Relaxed structures: In4GaSb3P2

In In4GaSb3P2, every P atom was replaced by N or As. Each began in the structure of In4GaSb3P2, and the atoms and the lattice relaxed within its symmetry.

In4GaSb3As2 (Imm2), held on the lattice of In4GaSb3P2, relaxed in PBEsol (Quantum ESPRESSO):
{"group": "Imm2", "cell": {"a": 4.371, "b": 21.742, "c": 6.147}, "sites": [["As", "4d", 0, 0.0905, 0.2472], ["Ga", "2a", 0, 0, 0.0139], ["In", "4d", 0, 0.189, 0.0088], ["In", "4d", 0, 0.4028, 0.9831], ["Sb", "2b", 0, 0.5, 0.2772], ["Sb", "4d", 0, 0.2987, 0.2404]]}
